Au4Li (I4/mmm)

This crystal was modelled from Au4Cu (I4/mmm) by replacing Cu by Li.

r2SCAN: meta-GGA DFT (our DFT code), gave the structure
PBEsol: plane-wave DFT (our DFT code), relaxed for itself

Computing times, on virtual CPUs of a shared AMD EPYC server
Method | k-points | One run
r2SCAN (our DFT code) | 12×12×12 | 59 s on 1 CPU
PBEsol (our DFT code) | 12×12×12 | 34 s on 1 CPU
r2SCAN+D4+SOC (our DFT code) | 12×12×12 | 58 s on 2 CPUs
HSE06 (our DFT code) | 10×10×10 | 34 s on 8 CPUs
One run is the wall time to compute the 5-atom cell from scratch, at fixed geometry with those k-points, plus any analysis of its bands, orbitals and charges, which differs between methods.

The plasma energy is the unscreened one, from the bands' slopes on the Fermi surface, which was sampled on a fine grid of its own, and not on the k-mesh. It is not the plasmon's energy, which is shifted by transitions between bands. Among metals that have been measured, Drude fits to optical data mostly come within 10% of such values for simple and noble metals. They are up to about 40% lower for transition metals and their compounds, and lower still for strongly correlated ones. The mean over directions is a root mean square. Spin-orbit coupling can matter with Au: in tests on metals with 5d elements, it lowered the plasma energy by 5% typically and 17% at most. The resistivity is only the part that phonons cause in a perfect, ordered crystal, by the Boltzmann equation with harmonic phonons and no thermal expansion. In tests, half of 74 compounds measured 1.1 to 2 times r2SCAN's value, or 1.2 to 2.1 times PBEsol's, in part from their defects. A quarter measured more, carbides often several times as much, and a few about a third less than was computed. Spin-orbit coupling is left out, and can matter with Au: in tests with Ta, W, Re, Ir and Pt, leaving it out put the resistivity 4 to 36% low. The mean over directions is the inverse of the mean conductivity, and is near a polycrystal's value.

data_Au4Li
_symmetry_space_group_name_H-M 'I4/mmm'
_symmetry_Int_Tables_number 139
_cell_length_a 2.805
_cell_length_b 2.805
_cell_length_c 21.128
_cell_angle_alpha 90
_cell_angle_beta 90
_cell_angle_gamma 90
loop_
_atom_site_label
_atom_site_fract_x
_atom_site_fract_y
_atom_site_fract_z
Li1 0 0 0
Au1 0 0 0.198
Au2 0 0 0.4094

At 0 K, r2SCAN finds no imaginary vibration in a supercell of 625 atoms.

Property | r2SCAN | PBEsol
Formation energy (eV/atom) | −0.211 | −0.199
Volume per atom (Å³) | 16.63 | 16.11
Resistivity from phonons at 300 K (mean over directions), in μΩ cm | 4.37 | 3.57
Drude plasma energy (mean over directions), in eV | 8.06 | 7.89

It has no band gap in r2SCAN, and the states at the Fermi level are mainly Au s, Au d and Au p. It has none in HSE06 either. Local-orbital LDA in the program SIESTA has no result, as it relaxes the crystal to another structure.